Relaxed structures: Hf2ZrTiN4

One point defect at a time was put into Hf2ZrTiN4: Ti vacancy; Hf-on-Zr antisite; Hf vacancy (site 2 of 2). The perfect cell has 32 atoms. Its lattice was held, and the atoms relaxed.

A neutral Ti vacancy in Hf2ZrTiN4 (P2/m), 32-atom cell, relaxed in PBEsol (VASP):
{"group": "C2/m", "cell": {"a": 12.564, "b": 6.307, "c": 8.901, "beta": 90.05}, "sites": [["Hf", "2c", 0, 0, 0.5], ["Hf", "2d", 0, 0.5, 0.5], ["Hf", "4i", 0.2404, 0, 0.9981], ["Hf", "8j", 0.1236, 0.2485, 0.2449], ["N", "4i", 0.0023, 0, 0.2565], ["N", "4i", 0.0027, 0.5, 0.2484], ["N", "4i", 0.2473, 0.5, 0.251], ["N", "4i", 0.2473, 0, 0.2501], ["N", "8j", 0.126, 0.2497, 0.4974], ["N", "8j", 0.1281, 0.266, 0.0021], ["Ti", "2b", 0, 0.5, 0], ["Ti", "4i", 0.2473, 0, 0.5027], ["Zr", "8j", 0.124, 0.249, 0.7543]]}

A neutral Hf-on-Zr antisite in Hf2ZrTiN4 (P2/m), 32-atom cell, relaxed in PBEsol (VASP):
{"group": "C2/m", "cell": {"a": 12.564, "b": 6.307, "c": 8.901, "beta": 90.05}, "sites": [["Hf", "2a", 0, 0, 0], ["Hf", "2b", 0, 0.5, 0], ["Hf", "2d", 0, 0.5, 0.5], ["Hf", "4i", 0.2488, 0, 0.4998], ["Hf", "8j", 0.1253, 0.2492, 0.7502], ["N", "4i", 0.0015, 0, 0.247], ["N", "4i", 0.0015, 0.5, 0.2502], ["N", "4i", 0.2478, 0.5, 0.2527], ["N", "4i", 0.249, 0, 0.253], ["N", "8j", 0.1219, 0.2507, 0.0015], ["N", "8j", 0.1265, 0.2543, 0.4985], ["Ti", "8j", 0.1253, 0.247, 0.2498], ["Zr", "2c", 0, 0, 0.5], ["Zr", "4i", 0.2494, 0, 0.0003]]}

A neutral Hf vacancy (site 2 of 2) in Hf2ZrTiN4 (P2/m), 32-atom cell, relaxed in PBEsol (VASP):
{"group": "C2/m", "cell": {"a": 12.564, "b": 6.307, "c": 8.901, "beta": 90.05}, "sites": [["Hf", "2b", 0, 0.5, 0], ["Hf", "4i", 0.2486, 0, 0.4978], ["Hf", "8j", 0.1238, 0.246, 0.7574], ["N", "4i", 0.0027, 0, 0.7381], ["N", "4i", 0.003, 0.5, 0.7493], ["N", "4i", 0.2475, 0.5, 0.7529], ["N", "4i", 0.248, 0, 0.7521], ["N", "8j", 0.1233, 0.2506, 0.5025], ["N", "8j", 0.1323, 0.263, 0.9978], ["Ti", "2c", 0, 0, 0.5], ["Ti", "2d", 0, 0.5, 0.5], ["Ti", "4i", 0.2404, 0, 0.0037], ["Zr", "8j", 0.1234, 0.2461, 0.243]]}
